Relaxed structures: Hf2NbSe2Te4

A uniaxial stress strained Hf2NbSe2Te4 along [11-20]. Positive strain is tensile. The atoms and the rest of the lattice relaxed, so that the only stress is the imposed one.

Hf2NbSe2Te4 (P3m1), relaxed in r2SCAN+D3(BJ)-ATM (our DFT code):
{"group": "P3m1", "cell": {"a": 3.799, "c": 20.015}, "sites": [["Hf", "1a", 0, 0, 0.0046], ["Hf", "1a", 0, 0, 0.3345], ["Nb", "1a", 0, 0, 0.661], ["Se", "1b", "1/3", "2/3", 0.4116], ["Se", "1c", "2/3", "1/3", 0.2576], ["Te", "1b", "1/3", "2/3", 0.0956], ["Te", "1b", "1/3", "2/3", 0.7493], ["Te", "1c", "2/3", "1/3", 0.5724], ["Te", "1c", "2/3", "1/3", 0.9134]]}

Hf2NbSe2Te4 (P3m1), relaxed in HSE06+D3(BJ) (our DFT code):
{"group": "P3m1", "cell": {"a": 3.699, "c": 19.024}, "sites": [["Hf", "1a", 0, 0, 0.0032], ["Hf", "1a", 0, 0, 0.335], ["Nb", "1a", 0, 0, 0.662], ["Se", "1b", "1/3", "2/3", 0.4179], ["Se", "1c", "2/3", "1/3", 0.2522], ["Te", "1b", "1/3", "2/3", 0.1004], ["Te", "1b", "1/3", "2/3", 0.755], ["Te", "1c", "2/3", "1/3", 0.5684], ["Te", "1c", "2/3", "1/3", 0.9059]]}

Hf2NbSe2Te4 (P3m1), relaxed in LDA (SIESTA):
{"group": "P3m1", "cell": {"a": 3.71, "c": 19.143}, "sites": [["Hf", "1a", 0, 0, 0.0055], ["Hf", "1a", 0, 0, 0.3342], ["Nb", "1a", 0, 0, 0.6606], ["Se", "1b", "1/3", "2/3", 0.4158], ["Se", "1c", "2/3", "1/3", 0.2526], ["Te", "1b", "1/3", "2/3", 0.1015], ["Te", "1b", "1/3", "2/3", 0.754], ["Te", "1c", "2/3", "1/3", 0.5666], ["Te", "1c", "2/3", "1/3", 0.9093]]}

Hf2NbSe2Te4 (P3m1), +0.5% uniaxial strain along [11-20], relaxed in r2SCAN+D3(BJ) (our DFT code):
{"group": "Cm", "cell": {"a": 6.56, "b": 3.81, "c": 19.847, "beta": 90.11}, "sites": [["Hf", "2a", 0.0001, 0, 0.9956], ["Hf", "2a", 0.5, 0.5, 0.6654], ["Nb", "2a", 0.4999, 0.5, 0.339], ["Se", "2a", 0.1666, 0.5, 0.7429], ["Se", "2a", 0.3333, 0, 0.5878], ["Te", "2a", 0.1666, 0.5, 0.4282], ["Te", "2a", 0.1668, 0.5, 0.0874], ["Te", "2a", 0.3333, 0, 0.25], ["Te", "2a", 0.3335, 0, 0.9039]]}

Hf2NbSe2Te4 (P3m1), +0.5% uniaxial strain along [11-20], relaxed in rVV10 (our DFT code):
{"group": "Cm", "cell": {"a": 6.63, "b": 3.851, "c": 19.928, "beta": 90.12}, "sites": [["Hf", "2a", 0, 0, 0.9947], ["Hf", "2a", 0.5, 0.5, 0.6654], ["Nb", "2a", 0.5, 0.5, 0.3398], ["Se", "2a", 0.1667, 0.5, 0.7443], ["Se", "2a", 0.3333, 0, 0.5864], ["Te", "2a", 0.1667, 0.5, 0.0881], ["Te", "2a", 0.1667, 0.5, 0.4304], ["Te", "2a", 0.3333, 0, 0.2494], ["Te", "2a", 0.3334, 0, 0.9015]]}

Hf2NbSe2Te4 (P3m1), +0.5% uniaxial strain along [11-20], relaxed in r2SCAN+D3(BJ)-ATM (our DFT code):
{"group": "Cm", "cell": {"a": 6.573, "b": 3.818, "c": 19.99, "beta": 90.11}, "sites": [["Hf", "2a", 0.0001, 0, 0.9955], ["Hf", "2a", 0.4999, 0.5, 0.6655], ["Nb", "2a", 0.4999, 0.5, 0.3389], ["Se", "2a", 0.1666, 0.5, 0.7423], ["Se", "2a", 0.3333, 0, 0.5885], ["Te", "2a", 0.1666, 0.5, 0.4274], ["Te", "2a", 0.1667, 0.5, 0.0866], ["Te", "2a", 0.3333, 0, 0.2506], ["Te", "2a", 0.3335, 0, 0.9046]]}

Hf2NbSe2Te4 (P3m1), +0.5% uniaxial strain along [11-20], relaxed in HSE06+D3(BJ) (our DFT code):
{"group": "Cm", "cell": {"a": 6.398, "b": 3.718, "c": 19.001, "beta": 90.11}, "sites": [["Hf", "2a", 0.0001, 0, 0.9968], ["Hf", "2a", 0.5, 0.5, 0.665], ["Nb", "2a", 0.5, 0.5, 0.338], ["Se", "2a", 0.1666, 0.5, 0.7477], ["Se", "2a", 0.3334, 0, 0.5822], ["Te", "2a", 0.1666, 0.5, 0.0941], ["Te", "2a", 0.1667, 0.5, 0.4316], ["Te", "2a", 0.3333, 0, 0.8997], ["Te", "2a", 0.3333, 0, 0.245]]}

Hf2NbSe2Te4 (P3m1), +0.5% uniaxial strain along [11-20], relaxed in LDA (SIESTA):
{"group": "Cm", "cell": {"a": 6.418, "b": 3.728, "c": 19.127, "beta": 90.12}, "sites": [["Hf", "2a", 0.0001, 0, 0.6659], ["Hf", "2a", 0.0001, 0, 0.9945], ["Nb", "2a", 0.4999, 0.5, 0.3393], ["Se", "2a", 0.1667, 0.5, 0.7474], ["Se", "2a", 0.3334, 0, 0.5844], ["Te", "2a", 0.1665, 0.5, 0.4332], ["Te", "2a", 0.1666, 0.5, 0.0907], ["Te", "2a", 0.3333, 0, 0.246], ["Te", "2a", 0.3334, 0, 0.8986]]}

Hf2NbSe2Te4 (P3m1), +1% uniaxial strain along [11-20], relaxed in r2SCAN+D3(BJ) (our DFT code):
{"group": "Cm", "cell": {"a": 6.555, "b": 3.829, "c": 19.825, "beta": 90.23}, "sites": [["Hf", "2a", 0.0002, 0, 0.9956], ["Hf", "2a", 0.4999, 0.5, 0.6654], ["Nb", "2a", 0.4999, 0.5, 0.3389], ["Se", "2a", 0.1666, 0.5, 0.7428], ["Se", "2a", 0.3332, 0, 0.5879], ["Te", "2a", 0.1666, 0.5, 0.4281], ["Te", "2a", 0.1668, 0.5, 0.0873], ["Te", "2a", 0.3332, 0, 0.25], ["Te", "2a", 0.3335, 0, 0.904]]}

Hf2NbSe2Te4 (P3m1), +1% uniaxial strain along [11-20], relaxed in rVV10 (our DFT code):
{"group": "Cm", "cell": {"a": 6.623, "b": 3.87, "c": 19.902, "beta": 90.23}, "sites": [["Hf", "2a", 0.0001, 0, 0.9948], ["Hf", "2a", 0.5, 0.5, 0.6654], ["Nb", "2a", 0.5, 0.5, 0.3398], ["Se", "2a", 0.1667, 0.5, 0.7442], ["Se", "2a", 0.3332, 0, 0.5865], ["Te", "2a", 0.1666, 0.5, 0.4303], ["Te", "2a", 0.1667, 0.5, 0.0881], ["Te", "2a", 0.3333, 0, 0.2494], ["Te", "2a", 0.3334, 0, 0.9016]]}

Hf2NbSe2Te4 (P3m1), +1% uniaxial strain along [11-20], relaxed in r2SCAN+D3(BJ)-ATM (our DFT code):
{"group": "Cm", "cell": {"a": 6.567, "b": 3.837, "c": 19.967, "beta": 90.22}, "sites": [["Hf", "2a", 0.0002, 0, 0.9956], ["Hf", "2a", 0.4999, 0.5, 0.6654], ["Nb", "2a", 0.4999, 0.5, 0.3389], ["Se", "2a", 0.1666, 0.5, 0.7422], ["Se", "2a", 0.3332, 0, 0.5886], ["Te", "2a", 0.1666, 0.5, 0.4273], ["Te", "2a", 0.1668, 0.5, 0.0866], ["Te", "2a", 0.3332, 0, 0.2507], ["Te", "2a", 0.3336, 0, 0.9047]]}

Hf2NbSe2Te4 (P3m1), +1% uniaxial strain along [11-20], relaxed in HSE06+D3(BJ) (our DFT code):
{"group": "Cm", "cell": {"a": 6.391, "b": 3.736, "c": 18.982, "beta": 90.23}, "sites": [["Hf", "2a", 0, 0, 0.9969], ["Hf", "2a", 0.5, 0.5, 0.665], ["Nb", "2a", 0, 0, 0.3379], ["Se", "2a", 0.1666, 0.5, 0.7477], ["Se", "2a", 0.3334, 0, 0.5823], ["Te", "2a", 0.1666, 0.5, 0.094], ["Te", "2a", 0.1667, 0.5, 0.4315], ["Te", "2a", 0.3333, 0, 0.245], ["Te", "2a", 0.3333, 0, 0.8998]]}

Hf2NbSe2Te4 (P3m1), +1% uniaxial strain along [11-20], relaxed in LDA (SIESTA):
{"group": "Cm", "cell": {"a": 6.411, "b": 3.747, "c": 19.105, "beta": 90.23}, "sites": [["Hf", "2a", 0, 0, 0.6659], ["Hf", "2a", 0.0001, 0, 0.9945], ["Nb", "2a", 0.4999, 0.5, 0.3393], ["Se", "2a", 0.1666, 0.5, 0.7473], ["Se", "2a", 0.3334, 0, 0.5844], ["Te", "2a", 0.1664, 0.5, 0.4331], ["Te", "2a", 0.1666, 0.5, 0.0906], ["Te", "2a", 0.3333, 0, 0.2461], ["Te", "2a", 0.3335, 0, 0.8987]]}

Hf2NbSe2Te4 (P3m1), +1.5% uniaxial strain along [11-20], relaxed in r2SCAN+D3(BJ) (our DFT code):
{"group": "Cm", "cell": {"a": 6.549, "b": 3.848, "c": 19.803, "beta": 90.34}, "sites": [["Hf", "2a", 0.0002, 0, 0.9956], ["Hf", "2a", 0.4999, 0.5, 0.6654], ["Nb", "2a", 0.4999, 0.5, 0.3389], ["Se", "2a", 0.1667, 0.5, 0.7427], ["Se", "2a", 0.3332, 0, 0.5879], ["Te", "2a", 0.1666, 0.5, 0.428], ["Te", "2a", 0.1668, 0.5, 0.0872], ["Te", "2a", 0.3332, 0, 0.2501], ["Te", "2a", 0.3336, 0, 0.9041]]}

Hf2NbSe2Te4 (P3m1), +1.5% uniaxial strain along [11-20], relaxed in rVV10 (our DFT code):
{"group": "Cm", "cell": {"a": 6.616, "b": 3.889, "c": 19.875, "beta": 90.35}, "sites": [["Hf", "2a", 0.0001, 0, 0.9948], ["Hf", "2a", 0.5, 0.5, 0.6654], ["Nb", "2a", 0.4999, 0.5, 0.3397], ["Se", "2a", 0.1667, 0.5, 0.7441], ["Se", "2a", 0.3332, 0, 0.5865], ["Te", "2a", 0.1666, 0.5, 0.4302], ["Te", "2a", 0.1667, 0.5, 0.088], ["Te", "2a", 0.3333, 0, 0.2494], ["Te", "2a", 0.3335, 0, 0.9017]]}

Hf2NbSe2Te4 (P3m1), +1.5% uniaxial strain along [11-20], relaxed in r2SCAN+D3(BJ)-ATM (our DFT code):
{"group": "Cm", "cell": {"a": 6.562, "b": 3.856, "c": 19.945, "beta": 90.34}, "sites": [["Hf", "2a", 0.0002, 0, 0.9956], ["Hf", "2a", 0.4999, 0.5, 0.6654], ["Nb", "2a", 0.4999, 0.5, 0.3389], ["Se", "2a", 0.1666, 0.5, 0.7421], ["Se", "2a", 0.3331, 0, 0.5887], ["Te", "2a", 0.1666, 0.5, 0.4273], ["Te", "2a", 0.1668, 0.5, 0.0865], ["Te", "2a", 0.3332, 0, 0.2507], ["Te", "2a", 0.3336, 0, 0.9048]]}

Hf2NbSe2Te4 (P3m1), +1.5% uniaxial strain along [11-20], relaxed in HSE06+D3(BJ) (our DFT code):
{"group": "Cm", "cell": {"a": 6.384, "b": 3.755, "c": 18.963, "beta": 90.35}, "sites": [["Hf", "2a", 0.5, 0.5, 0.665], ["Hf", "2a", 0.5, 0.5, 0.9969], ["Nb", "2a", 0.0001, 0, 0.3379], ["Se", "2a", 0.1666, 0.5, 0.7476], ["Se", "2a", 0.3334, 0, 0.5824], ["Te", "2a", 0.1666, 0.5, 0.094], ["Te", "2a", 0.1668, 0.5, 0.4314], ["Te", "2a", 0.3333, 0, 0.245], ["Te", "2a", 0.3333, 0, 0.8999]]}

Hf2NbSe2Te4 (P3m1), +1.5% uniaxial strain along [11-20], relaxed in LDA (SIESTA):
{"group": "Cm", "cell": {"a": 6.403, "b": 3.766, "c": 19.081, "beta": 90.35}, "sites": [["Hf", "2a", 0.0002, 0, 0.9946], ["Hf", "2a", 0.4999, 0.5, 0.6659], ["Nb", "2a", 0.4999, 0.5, 0.3393], ["Se", "2a", 0.1665, 0.5, 0.7472], ["Se", "2a", 0.3334, 0, 0.5845], ["Te", "2a", 0.1664, 0.5, 0.433], ["Te", "2a", 0.1666, 0.5, 0.0906], ["Te", "2a", 0.3334, 0, 0.2461], ["Te", "2a", 0.3336, 0, 0.8988]]}

Hf2NbSe2Te4 (P3m1), +1.5% uniaxial strain along [11-20], other dimensions held, relaxed in r2SCAN+D3(BJ) (our DFT code):
{"group": "Cm", "cell": {"a": 6.567, "b": 3.848, "c": 19.869, "beta": 90.0}, "sites": [["Hf", "2a", 0, 0, 0.3346], ["Hf", "2a", 0.0003, 0, 0.0043], ["Nb", "2a", 0.4996, 0.5, 0.6612], ["Se", "2a", 0.1657, 0.5, 0.2576], ["Se", "2a", 0.3344, 0, 0.4117], ["Te", "2a", 0.1651, 0.5, 0.5724], ["Te", "2a", 0.1657, 0.5, 0.9131], ["Te", "2a", 0.3341, 0, 0.7497], ["Te", "2a", 0.3351, 0, 0.0954]]}

Hf2NbSe2Te4 (P3m1), +1.5% uniaxial strain along [11-20], other dimensions held, relaxed in rVV10 (our DFT code):
{"group": "Cm", "cell": {"a": 6.637, "b": 3.889, "c": 19.954, "beta": 90.0}, "sites": [["Hf", "2a", 0.0008, 0, 0.0052], ["Hf", "2a", 0.4996, 0.5, 0.3346], ["Nb", "2a", 0.4995, 0.5, 0.6603], ["Se", "2a", 0.1653, 0.5, 0.2562], ["Se", "2a", 0.3339, 0, 0.4131], ["Te", "2a", 0.165, 0.5, 0.5702], ["Te", "2a", 0.1662, 0.5, 0.9123], ["Te", "2a", 0.3341, 0, 0.7502], ["Te", "2a", 0.3355, 0, 0.0978]]}

Hf2NbSe2Te4 (P3m1), +1.5% uniaxial strain along [11-20], other dimensions held, relaxed in r2SCAN+D3(BJ)-ATM (our DFT code):
{"group": "Cm", "cell": {"a": 6.579, "b": 3.856, "c": 20.015, "beta": 90.0}, "sites": [["Hf", "2a", 0.0001, 0, 0.0044], ["Hf", "2a", 0.0003, 0, 0.3345], ["Nb", "2a", 0.4997, 0.5, 0.6612], ["Se", "2a", 0.1658, 0.5, 0.2582], ["Se", "2a", 0.3345, 0, 0.4109], ["Te", "2a", 0.1652, 0.5, 0.5732], ["Te", "2a", 0.1654, 0.5, 0.9139], ["Te", "2a", 0.3342, 0, 0.749], ["Te", "2a", 0.3348, 0, 0.0948]]}

Hf2NbSe2Te4 (P3m1), +1.5% uniaxial strain along [11-20], other dimensions held, relaxed in HSE06+D3(BJ) (our DFT code):
{"group": "Cm", "cell": {"a": 6.408, "b": 3.755, "c": 19.023, "beta": 90.0}, "sites": [["Hf", "2a", 0.0006, 0, 0.003], ["Hf", "2a", 0.4999, 0.5, 0.335], ["Nb", "2a", 0.4995, 0.5, 0.6622], ["Se", "2a", 0.1654, 0.5, 0.2528], ["Se", "2a", 0.3343, 0, 0.4173], ["Te", "2a", 0.1651, 0.5, 0.5691], ["Te", "2a", 0.1661, 0.5, 0.9063], ["Te", "2a", 0.3338, 0, 0.7548], ["Te", "2a", 0.3352, 0, 0.0995]]}

Hf2NbSe2Te4 (P3m1), +1.5% uniaxial strain along [11-20], other dimensions held, relaxed in LDA (SIESTA):
{"group": "Cm", "cell": {"a": 6.426, "b": 3.766, "c": 19.148, "beta": 90.0}, "sites": [["Hf", "2a", 0.0007, 0, 0.0053], ["Hf", "2a", 0.4997, 0.5, 0.3342], ["Nb", "2a", 0.4996, 0.5, 0.6607], ["Se", "2a", 0.1652, 0.5, 0.2532], ["Se", "2a", 0.3341, 0, 0.4152], ["Te", "2a", 0.165, 0.5, 0.5674], ["Te", "2a", 0.1661, 0.5, 0.9096], ["Te", "2a", 0.3342, 0, 0.7536], ["Te", "2a", 0.3354, 0, 0.1007]]}
